Relaxed structures: InGaPAs

In strained InGaPAs, one Ga atom in 8 was replaced by Mg, Cd or Pb. All runs used one cell of 32 atoms, in which the atoms and the lattice normal to the strained plane relaxed.

InGaPAs (P-4m2), under +1.5% of biaxial strain in the (001) plane (on the ordered crystal's own axes), relaxed in PBEsol (VASP):
{"group": "P-4m2", "cell": {"a": 4.13, "c": 11.396}, "sites": [["As", "1b", 0.5, 0.5, 0], ["As", "1c", 0.5, 0.5, 0.5], ["Ga", "2g", 0, 0.5, 0.3801], ["In", "2g", 0, 0.5, 0.8612], ["P", "2e", 0, 0, 0.2696]]}

Mg substituting for Ga in InGaPAs (P-4m2), under +1.5% of biaxial strain in the (001) plane (on the ordered crystal's own axes), 1 in 8, relaxed in PBEsol (VASP):
32
Lattice="0 -8.2591 0 8.2591 0 0 -4.1295 -4.1295 11.4951" pbc="T T T"
As 6.194 -6.232 0.055
As 6.194 -2.028 0.055
In 2.065 -4.13 1.519
In 2.065 -8.259 1.597
In 6.194 -4.13 1.602
In 6.194 -8.259 1.681
P 0.036 -4.13 3.049
P 4.094 -4.13 3.049
P 0.022 -8.259 3.129
P 4.107 -8.259 3.129
Ga 0 -6.161 4.362
Ga 4.129 -6.161 4.362
Ga 0 -2.098 4.362
Ga 4.129 -2.098 4.362
As 6.194 -6.153 5.696
As 6.194 -2.107 5.696
As 2.065 -10.319 5.751
As 2.065 -6.199 5.751
Ga -2.065 -4.13 7.067
Ga 2.065 -4.13 7.117
Mg -2.065 -8.259 7.184
Ga 2.065 -8.259 7.174
P -0.001 -4.13 8.379
P 4.131 -4.13 8.379
P 0.096 -8.259 8.458
P 4.034 -8.259 8.458
In 0.043 -10.331 9.898
In 4.087 -10.331 9.898
In 0.043 -6.188 9.898
In 4.087 -6.188 9.898
As -2.065 -10.348 11.454
As -2.065 -6.17 11.454

Cd substituting for Ga in InGaPAs (P-4m2), under +1.5% of biaxial strain in the (001) plane (on the ordered crystal's own axes), 1 in 8, relaxed in PBEsol (VASP):
32
Lattice="0 -8.2591 0 8.2591 0 0 -4.1295 -4.1295 11.5146" pbc="T T T"
As 6.194 -6.233 0.06
As 6.194 -2.026 0.06
In 2.065 -4.13 1.514
In 2.065 -8.259 1.598
In 6.194 -4.13 1.602
In 6.194 -8.259 1.684
P 0.038 -4.13 3.049
P 4.091 -4.13 3.049
P 0.022 -8.259 3.133
P 4.107 -8.259 3.133
Ga 0.012 -6.162 4.361
Ga 4.117 -6.162 4.361
Ga 0.012 -2.097 4.361
Ga 4.117 -2.097 4.361
As 6.194 -6.129 5.681
As 6.194 -2.13 5.681
As 2.065 -10.319 5.763
As 2.065 -6.199 5.763
Ga -2.065 -4.13 7.107
Ga 2.065 -4.13 7.127
Cd -2.065 -8.259 7.187
Ga 2.065 -8.259 7.181
P 0.002 -4.13 8.398
P 4.128 -4.13 8.398
P 0.102 -8.259 8.488
P 4.028 -8.259 8.488
In 0.042 -10.335 9.925
In 4.088 -10.335 9.925
In 0.042 -6.183 9.925
In 4.088 -6.183 9.925
As -2.065 -10.349 11.474
As -2.065 -6.169 11.474

Pb substituting for Ga in InGaPAs (P-4m2), under +1.5% of biaxial strain in the (001) plane (on the ordered crystal's own axes), 1 in 8, relaxed in PBEsol (VASP):
32
Lattice="0 -8.2591 0 8.2591 0 0 -4.1295 -4.1295 11.595" pbc="T T T"
As 6.194 -6.242 0.084
As 6.194 -2.018 0.084
In 2.065 -4.13 1.517
In 2.065 -8.259 1.585
In 6.194 -4.13 1.609
In 6.194 -8.259 1.71
P 0.031 -8.259 3.143
P 4.099 -8.259 3.143
P 0.039 -4.13 3.058
P 4.09 -4.13 3.058
Ga 0.044 -6.165 4.358
Ga 4.085 -6.165 4.358
Ga 0.044 -2.094 4.358
Ga 4.085 -2.094 4.358
As 6.194 -6.049 5.654
As 6.194 -2.21 5.654
As 2.065 -6.184 5.796
As 2.065 -2.075 5.796
Ga 2.065 -8.259 7.158
Ga -2.065 -4.13 7.178
Ga 2.065 -4.13 7.182
Pb -2.065 -8.259 7.273
P 0.006 -4.13 8.455
P 4.124 -4.13 8.455
P 0.246 -8.259 8.636
P 3.883 -8.259 8.636
In 0.054 -10.376 10.031
In 4.076 -10.376 10.031
In 0.054 -6.142 10.031
In 4.076 -6.142 10.031
As -2.065 -10.342 11.55
As -2.065 -6.176 11.55
